MnGeTe4 (C2/m)

MnGeTe4 was modelled from MnGeS4 (C2/m) by replacing S by Te.

How was it computed?
Structure relaxed by r2SCAN+rVV10 in our DFT code. Also run on that structure: optB86b-vdW (VASP). Relaxed separately: rVV10 (our DFT code).

Computing times, on virtual CPUs of a shared AMD EPYC server
Method | k-points | One run
r2SCAN+rVV10 (our DFT code) | 10×7×10 | 2.6 min on 2 CPUs
rVV10 (our DFT code) | 10×7×10 | 2.1 min on 2 CPUs
optB86b-vdW (VASP) | 10×7×10 | not given
MS0 (VASP) | 10×7×10 | not given
r2SCAN (our DFT code) | 10×7×10 | 2 min on 2 CPUs
HSE06 (our DFT code) | 10×7×10 | 1.8 min on 16 CPUs
PBEsol+DMFT (w2dynamics) | 8×6×8 | not given
One run is the wall time to compute the 6-atom cell from scratch, at fixed geometry with those k-points, plus any analysis of its bands, orbitals and charges, which differs between methods. DMFT's k-points and times are for primitive cells, which can have fewer atoms, and one run covers its bands and all the iterations of its loop.

r2SCAN+rVV10 tends to overstate a metal's moments. The formation energy's elemental references include antiferromagnetic fcc Mn. The density of states is a broadened average over interpolated bands, and can be 20% or more from the value at the Fermi level itself. Bulk MnGeTe4 was computed with parallel spins. At its relaxed geometry under rVV10, the lower of two antiparallel starts ends about 35 meV per magnetic atom higher, and no other order was tried. That test may not hold for r2SCAN+rVV10, which finds much larger moments.

Where are the atoms?
The crystal is monoclinic, C2/m (No. 12), with a = 13.450 Å, b = 3.960 Å, c = 6.977 Å, β = 120.8°. Its sites are Te 4i (0.1372, 0, 0.452), 4i (0.3706, 0, 0.028); Mn 2a (0, 0, 0); Ge 2d (0, 1/2, 1/2).

What does the calculation predict?
Property | r2SCAN+rVV10 | rVV10 | optB86b-vdW
Formation energy (eV/atom) | −0.175 | −0.069 | n/a
Spin moment per atom (μB) | 0.43 | 0.39 | 0.39
Volume per atom (Å³) | 26.59 | 27.71 | n/a
Bulk modulus (GPa) | 44 | 41 | n/a
Density of states at E_F (states/eV per atom) | 0.51 | 0.62 | 0.59
Shear modulus (GPa) | 14 | 13 | n/a
Highest phonon at Γ (cm⁻¹) | n/a | 212 | n/a

It has no band gap in r2SCAN+rVV10, and the states at the Fermi level are mainly Te p. It has none in HSE06 either. Dynamical mean-field theory (PBEsol+DMFT in w2dynamics; U = 6.8 eV and J = 0.76 eV on Mn d; a static U of 2 eV on Te p) describes the paramagnet at 600 K. Such results depend on U and J, and some true Mott insulators stay metals. The paramagnet is a metal whose carriers scatter off the localised d electrons of Mn, so no mass enhancement is given. It has unscreened d moments of up to 3.7 μB.

What is known of its stability?
At 0 K, rVV10 finds no imaginary vibration at the zone centre.